Relaxed structures: HfZr3S8

In a sheet of HfZr3S8, one S atom in 24 (next to 3 Zr) was replaced by As or Te. All runs used one cell of 36 atoms, in which the atoms and the in-plane lattice relaxed.

A sheet of HfZr3S8, relaxed in r2SCAN (VASP):
36
Lattice="0 12.7403 0 -11.0334 -6.3701 0 0 0 15.917" pbc="T T F"
S -7.356 -4.247 6.519
S -9.176 -1.051 6.526
S -5.535 -1.051 6.526
S -1.821 -1.051 6.526
S -7.356 2.103 6.526
S -3.678 2.123 6.519
S 0 2.103 6.526
S -9.213 5.319 6.526
S -5.499 5.319 6.526
S -1.857 5.319 6.526
S -3.678 8.473 6.526
S 0 8.494 6.519
Zr -9.194 -3.185 7.958
Zr -5.517 -3.185 7.958
Hf -7.356 0 7.958
Zr -3.678 0 7.958
Hf 0 0 7.958
Zr -9.194 3.185 7.958
Zr -5.517 3.185 7.958
Zr -1.839 3.185 7.958
Zr -7.356 6.37 7.958
Hf -3.678 6.37 7.958
Zr 0 6.37 7.958
Zr -1.839 9.555 7.958
S -9.213 -5.319 9.391
S -7.356 -2.103 9.391
S -3.678 -2.123 9.398
S -9.176 1.051 9.391
S -5.535 1.051 9.391
S -1.821 1.051 9.391
S -7.356 4.247 9.398
S 0 4.247 9.398
S -3.678 4.268 9.391
S -5.499 7.421 9.391
S -1.857 7.421 9.391
S 0 10.638 9.391

A sheet of HfZr3S8, relaxed in PBEsol (VASP):
36
Lattice="0 12.5466 0 -10.8657 -6.2733 0 0 0 15.917" pbc="T T F"
S -7.244 -4.182 6.506
S -9.039 -1.037 6.511
S -5.449 -1.037 6.511
S -1.795 -1.037 6.511
S -7.244 2.073 6.511
S -3.622 2.091 6.506
S 0 2.073 6.511
S -9.07 5.237 6.511
S -5.417 5.237 6.511
S -1.827 5.237 6.511
S -3.622 8.346 6.511
S 0 8.364 6.506
Zr -9.055 -3.137 7.958
Zr -5.433 -3.137 7.958
Hf -7.244 0 7.958
Zr -3.622 0 7.958
Hf 0 0 7.958
Zr -9.055 3.137 7.958
Zr -5.433 3.137 7.958
Zr -1.811 3.137 7.958
Zr -7.244 6.273 7.958
Hf -3.622 6.273 7.958
Zr 0 6.273 7.958
Zr -1.811 9.41 7.958
S -9.07 -5.237 9.406
S -7.244 -2.073 9.406
S -3.622 -2.091 9.411
S -9.039 1.037 9.406
S -5.449 1.037 9.406
S -1.795 1.037 9.406
S -7.244 4.182 9.411
S -3.622 4.2 9.406
S 0 4.182 9.411
S -5.417 7.31 9.406
S -1.827 7.31 9.406
S 0 10.474 9.406

A sheet of HfZr3S8, relaxed in N12 (VASP):
36
Lattice="0 12.4789 0 -10.8071 -6.2395 0 0 0 15.917" pbc="T T F"
S -7.205 -4.16 6.521
S -8.989 -1.03 6.527
S -5.42 -1.03 6.527
S -1.785 -1.03 6.527
S -7.205 2.061 6.527
S -3.602 2.08 6.521
S 0 2.061 6.527
S -9.022 5.209 6.527
S -5.387 5.209 6.527
S -1.818 5.209 6.527
S -3.602 8.3 6.527
S 0 8.319 6.521
Zr -9.006 -3.12 7.958
Zr -5.404 -3.12 7.958
Hf -7.205 0 7.958
Zr -3.602 0 7.958
Hf 0 0 7.958
Zr -9.006 3.12 7.958
Zr -5.404 3.12 7.958
Zr -1.801 3.12 7.958
Zr -7.205 6.239 7.958
Hf -3.602 6.239 7.958
Zr 0 6.239 7.958
Zr -1.801 9.359 7.958
S -9.022 -5.209 9.39
S -7.205 -2.061 9.39
S -3.602 -2.08 9.396
S -8.989 1.03 9.39
S -5.42 1.03 9.39
S -1.785 1.03 9.39
S -7.205 4.16 9.396
S -3.602 4.179 9.39
S 0 4.16 9.396
S -5.387 7.27 9.39
S -1.818 7.27 9.39
S 0 10.418 9.39

A sheet of HfZr3S8, relaxed in N12-SX (VASP):
36
Lattice="0 12.6642 0 -10.9675 -6.3321 0 0 0 15.917" pbc="T T F"
S -7.312 -4.221 6.517
S -9.128 -1.048 6.521
S -5.496 -1.048 6.521
S -1.816 -1.048 6.521
S -7.312 2.097 6.521
S -3.656 2.111 6.517
S 0 2.097 6.521
S -9.151 5.284 6.521
S -5.472 5.284 6.521
S -1.84 5.284 6.521
S -3.656 8.429 6.521
S 0 8.443 6.517
Zr -9.14 -3.166 7.958
Zr -5.484 -3.166 7.958
Hf -7.312 0 7.958
Zr -3.656 0 7.958
Hf 0 0 7.958
Zr -9.14 3.166 7.958
Zr -5.484 3.166 7.958
Zr -1.828 3.166 7.958
Zr -7.312 6.332 7.958
Hf -3.656 6.332 7.958
Zr 0 6.332 7.958
Zr -1.828 9.498 7.958
S -9.151 -5.284 9.396
S -7.312 -2.097 9.396
S -3.656 -2.111 9.4
S -9.128 1.048 9.396
S -5.496 1.048 9.396
S -1.816 1.048 9.396
S -7.312 4.221 9.4
S -3.656 4.235 9.396
S 0 4.221 9.4
S -5.472 7.381 9.396
S -1.84 7.381 9.396
S 0 10.567 9.396

A sheet of HfZr3S8, relaxed in HSE06 (VASP):
36
Lattice="0 12.6849 0 -10.9854 -6.3424 0 0 0 15.917" pbc="T T F"
S -7.324 -4.228 6.52
S -9.139 -1.048 6.526
S -5.508 -1.048 6.526
S -1.816 -1.048 6.526
S -7.324 2.097 6.526
S -3.662 2.114 6.52
S 0 2.097 6.526
S -9.17 5.294 6.526
S -5.477 5.294 6.526
S -1.846 5.294 6.526
S -3.662 8.439 6.526
S 0 8.457 6.52
Zr -9.154 -3.171 7.958
Zr -5.493 -3.171 7.958
Hf -7.324 0 7.958
Zr -3.662 0 7.958
Hf 0 0 7.958
Zr -9.154 3.171 7.958
Zr -5.493 3.171 7.958
Zr -1.831 3.171 7.958
Zr -7.324 6.342 7.958
Hf -3.662 6.342 7.958
Zr 0 6.342 7.958
Zr -1.831 9.514 7.958
S -9.17 -5.294 9.391
S -7.324 -2.097 9.391
S -3.662 -2.114 9.397
S -9.139 1.048 9.391
S -5.508 1.048 9.391
S -1.816 1.048 9.391
S -7.324 4.228 9.397
S -3.662 4.246 9.391
S 0 4.228 9.397
S -5.477 7.391 9.391
S -1.846 7.391 9.391
S 0 10.588 9.391

As substituting for S (next to 3 Zr) in a sheet of HfZr3S8, 1 in 24, relaxed in r2SCAN (VASP):
36
Lattice="0 12.7198 0 -11.0156 -6.3599 0 0 0 15.917" pbc="T T F"
S -9.146 -1.041 6.502
S -5.523 -1.049 6.522
S -7.342 2.101 6.522
S -3.685 2.113 6.503
S 0 2.081 6.502
S -9.197 5.308 6.522
S -5.493 5.311 6.522
S -1.87 5.319 6.502
S -7.331 8.472 6.503
S -3.674 8.461 6.522
S 0 8.495 6.503
S -1.819 11.667 6.522
Zr -9.194 -3.172 7.928
Zr -1.822 3.188 7.928
Zr 0 6.343 7.928
Zr -5.514 -3.177 7.959
Hf -7.344 0 7.96
Zr -3.667 0.004 7.959
Hf 0 0 7.96
Zr -9.18 3.174 7.959
Zr -5.502 3.183 7.959
Zr -7.349 6.364 7.959
Hf -3.672 6.36 7.96
Zr -1.835 9.533 7.959
S -9.203 -5.308 9.389
S -7.348 -2.095 9.389
S -3.672 -2.12 9.404
S -9.161 1.044 9.389
S -5.524 1.051 9.394
S -1.812 1.052 9.389
S -7.344 4.24 9.404
S -3.667 4.265 9.389
S -5.492 7.411 9.394
S -1.855 7.403 9.389
S 0 10.618 9.394
As 0 4.24 9.617

As substituting for S (next to 3 Zr) in a sheet of HfZr3S8, 1 in 24, relaxed in PBEsol (VASP):
36
Lattice="0 12.5137 0 -10.8372 -6.2569 0 0 0 15.917" pbc="T T F"
S -8.993 -1.021 6.477
S -5.428 -1.033 6.509
S 0 2.041 6.477
S -7.221 2.073 6.509
S -3.626 2.078 6.488
S -9.044 5.217 6.509
S -5.409 5.223 6.509
S -1.844 5.236 6.477
S -7.211 8.334 6.488
S -3.616 8.33 6.509
S 0 8.358 6.488
S -1.793 11.474 6.509
Zr -9.043 -3.121 7.915
Zr -1.794 3.136 7.915
Zr 0 6.243 7.915
Zr -5.427 -3.123 7.965
Hf -7.224 0.001 7.961
Zr -3.604 0.005 7.965
Zr -9.031 3.119 7.965
Zr -5.41 3.134 7.965
Zr -7.234 6.262 7.965
Hf -3.614 6.258 7.961
Zr -1.807 9.375 7.965
Hf 0 12.512 7.961
S -9.057 -5.214 9.407
S -7.237 -2.063 9.407
S -3.612 -2.086 9.425
S -9.018 1.021 9.407
S -5.432 1.035 9.413
S -1.78 1.043 9.407
S -7.225 4.171 9.425
S -3.6 4.194 9.407
S -5.406 7.292 9.413
S -1.819 7.278 9.407
S 0 10.443 9.413
As 0 4.171 9.612

As substituting for S (next to 3 Zr) in a sheet of HfZr3S8, 1 in 24, relaxed in N12 (VASP):
36
Lattice="0 12.4421 0 -10.7751 -6.221 0 0 0 15.917" pbc="T T F"
S -8.933 -1.01 6.48
S -5.397 -1.026 6.531
S 0 2.02 6.48
S -7.179 2.06 6.531
S -3.611 2.062 6.502
S -8.993 5.187 6.531
S -5.378 5.195 6.531
S -1.842 5.211 6.48
S -7.164 8.283 6.502
S -3.596 8.282 6.531
S 0 8.317 6.502
S -1.782 11.408 6.531
Zr -8.999 -3.099 7.89
Zr -1.776 3.122 7.89
Zr 0 6.198 7.89
Zr -5.398 -3.103 7.971
Hf -7.181 0.001 7.968
Zr -3.58 0.006 7.971
Zr -8.978 3.098 7.971
Zr -5.377 3.118 7.971
Zr -7.195 6.227 7.971
Hf -3.594 6.223 7.968
Zr -1.797 9.319 7.971
Hf 0 12.439 7.968
S -9.009 -5.171 9.388
S -7.21 -2.054 9.388
S -3.592 -2.074 9.415
S -8.976 1.005 9.388
S -5.402 1.029 9.403
S -1.766 1.05 9.388
S -7.183 4.147 9.415
S -3.566 4.167 9.388
S -5.374 7.25 9.403
S -1.8 7.226 9.388
S 0 10.385 9.403
As 0 4.147 9.611

Te substituting for S (next to 3 Zr) in a sheet of HfZr3S8, 1 in 24, relaxed in r2SCAN (VASP):
36
Lattice="0 12.7818 0 -11.0693 -6.3909 0 0 0 15.917" pbc="T T F"
S -5.563 -1.056 6.501
S -1.823 -1.045 6.501
S -7.386 2.101 6.501
S -3.698 2.126 6.507
S -9.246 5.346 6.501
S -5.506 5.335 6.501
S -7.372 8.517 6.507
S -3.683 8.492 6.501
S 0 8.53 6.507
S -9.238 -1.073 6.567
S 0 2.146 6.567
S -1.831 5.318 6.567
Hf -7.374 0.003 7.95
Zr -3.693 -0.008 7.928
Zr -9.219 3.202 7.928
Zr -5.543 3.197 7.928
Zr -7.376 6.383 7.928
Hf -3.695 6.394 7.95
Zr -5.526 9.587 7.928
Zr -1.85 9.593 7.928
Hf 0 12.776 7.95
Zr -9.183 -3.219 7.961
Zr -1.886 3.171 7.961
Zr 0 6.439 7.961
S -7.339 -2.103 9.375
S -3.69 -2.13 9.367
S -1.842 1.016 9.375
S -9.18 1.087 9.375
S -5.55 1.056 9.362
S -7.38 4.261 9.367
S -3.731 4.288 9.375
S -9.228 7.407 9.375
S -5.519 7.447 9.362
S -1.889 7.478 9.375
S 0 10.67 9.362
Te 0 4.261 9.908

Te substituting for S (next to 3 Zr) in a sheet of HfZr3S8, 1 in 24, relaxed in PBEsol (VASP):
36
Lattice="0 12.5826 0 -10.8969 -6.2913 0 0 0 15.917" pbc="T T F"
S -9.091 -1.054 6.539
S -5.471 -1.042 6.492
S -1.799 -1.033 6.492
S -7.27 2.074 6.492
S -3.645 2.09 6.495
S 0 2.109 6.539
S -5.426 5.249 6.492
S -1.806 5.237 6.539
S -9.098 5.259 6.492
S -7.252 8.381 6.495
S -3.627 8.366 6.492
S 0 8.403 6.495
Zr -9.041 -3.168 7.942
Zr -5.442 -3.143 7.937
Hf -7.258 0.004 7.95
Zr -3.633 -0.007 7.937
Zr -5.455 3.148 7.937
Zr -1.856 3.123 7.942
Zr -9.075 3.15 7.937
Zr -7.264 6.284 7.937
Hf -3.639 6.295 7.95
Zr 0 6.337 7.942
Zr -1.822 9.442 7.937
Hf 0 12.575 7.95
S -7.235 -2.071 9.389
S -3.632 -2.097 9.391
S -5.462 1.04 9.383
S -1.809 1.01 9.389
S -9.044 1.061 9.389
S -7.265 4.194 9.391
S -3.662 4.22 9.389
S -9.088 7.301 9.389
S -5.434 7.332 9.383
S -1.853 7.353 9.389
S 0 10.502 9.383
Te 0 4.194 9.896

Te substituting for S (next to 3 Zr) in a sheet of HfZr3S8, 1 in 24, relaxed in N12 (VASP):
36
Lattice="0 12.5116 0 -10.8354 -6.2558 0 0 0 15.917" pbc="T T F"
S -9.032 -1.044 6.545
S -5.44 -1.035 6.512
S -1.788 -1.027 6.512
S -7.228 2.062 6.512
S -3.628 2.076 6.509
S 0 2.088 6.545
S -9.048 5.229 6.512
S -5.395 5.221 6.512
S -1.804 5.212 6.545
S -7.207 8.332 6.509
S -3.608 8.318 6.512
S 0 8.36 6.509
Zr -8.997 -3.147 7.925
Zr -5.413 -3.123 7.94
Zr -3.61 -0.007 7.94
Zr -9.023 3.129 7.94
Zr -5.422 3.133 7.94
Zr -1.838 3.109 7.925
Zr -7.226 6.249 7.94
Zr 0 6.293 7.925
Zr -1.813 9.385 7.94
Hf -7.214 0.005 7.957
Hf -3.621 6.261 7.957
Hf 0 12.501 7.957
S -7.202 -2.061 9.371
S -3.612 -2.085 9.379
S -8.998 1.049 9.371
S -5.431 1.035 9.371
S -1.796 1.012 9.371
S -7.224 4.171 9.379
S -3.634 4.195 9.371
S -9.039 7.268 9.371
S -5.404 7.291 9.371
S -1.838 7.305 9.371
S 0 10.442 9.371
Te 0 4.171 9.886

Te substituting for S (next to 3 Zr) in a sheet of HfZr3S8, 1 in 24, relaxed in N12-SX (VASP):
36
Lattice="0 12.7014 0 -10.9997 -6.3507 0 0 0 15.917" pbc="T T F"
S -5.522 -1.053 6.499
S -1.817 -1.041 6.499
S -7.34 2.095 6.499
S -3.676 2.111 6.503
S -9.182 5.309 6.499
S -5.477 5.297 6.499
S -3.66 8.445 6.499
S -7.323 8.462 6.503
S 0 8.479 6.503
S -9.181 -1.067 6.554
S 0 2.134 6.554
S -1.818 5.284 6.554
Zr -3.67 -0.008 7.93
Zr -9.162 3.182 7.93
Zr -5.508 3.176 7.93
Zr -7.329 6.343 7.93
Zr -5.491 9.527 7.93
Zr -1.838 9.533 7.93
Zr -9.128 -3.198 7.954
Hf -7.33 0.002 7.952
Zr -1.872 3.153 7.954
Hf -3.67 6.353 7.952
Zr 0 6.395 7.954
Hf 0 12.698 7.952
S -7.297 -2.099 9.38
S -3.667 -2.117 9.371
S -1.836 1.019 9.38
S -9.133 1.081 9.38
S -5.509 1.053 9.37
S -7.333 4.234 9.371
S -3.702 4.251 9.38
S -9.164 7.369 9.38
S -5.49 7.404 9.37
S -1.866 7.431 9.38
S 0 10.595 9.37
Te 0 4.234 9.91

Te substituting for S (next to 3 Zr) in a sheet of HfZr3S8, 1 in 24, relaxed in HSE06 (VASP):
36
Lattice="0 12.7254 0 -11.0206 -6.3627 0 0 0 15.917" pbc="T T F"
S -5.536 -1.053 6.501
S -1.818 -1.042 6.501
S -7.354 2.095 6.501
S -3.681 2.117 6.508
S -9.203 5.321 6.501
S -5.484 5.309 6.501
S -7.34 8.479 6.508
S -3.667 8.457 6.501
S 0 8.492 6.508
S -9.199 -1.069 6.566
S 0 2.139 6.566
S -1.821 5.293 6.566
Zr -3.678 -0.008 7.928
Zr -9.179 3.189 7.928
Zr -5.519 3.182 7.928
Zr -7.343 6.355 7.928
Zr -5.501 9.545 7.928
Zr -1.842 9.552 7.928
Zr -9.143 -3.205 7.961
Hf -7.343 0.002 7.95
Zr -1.878 3.158 7.961
Hf -3.677 6.365 7.95
Zr 0 6.41 7.961
Hf 0 12.721 7.95
S -7.307 -2.098 9.375
S -3.674 -2.121 9.366
S -1.837 1.014 9.375
S -9.144 1.084 9.375
S -5.523 1.053 9.363
S -7.347 4.242 9.366
S -3.714 4.265 9.375
S -9.184 7.377 9.375
S -5.497 7.416 9.363
S -1.877 7.447 9.375
S 0 10.62 9.363
Te 0 4.242 9.9
